Relaxed structures: Ca3AuN

In Ca3AuN, every Au atom was replaced by As, Sb or Bi. Each began in the structure of Ca3AuN, and the atoms and the lattice relaxed within its symmetry.

Ca3BiN (Pm-3m), held on the lattice of Ca3AuN, relaxed in PBEsol (VASP):
{"group": "Pm-3m", "cell": {"a": 4.771}, "sites": [["Bi", "1a", 0, 0, 0], ["Ca", "3c", 0, 0.5, 0.5], ["N", "1b", 0.5, 0.5, 0.5]]}
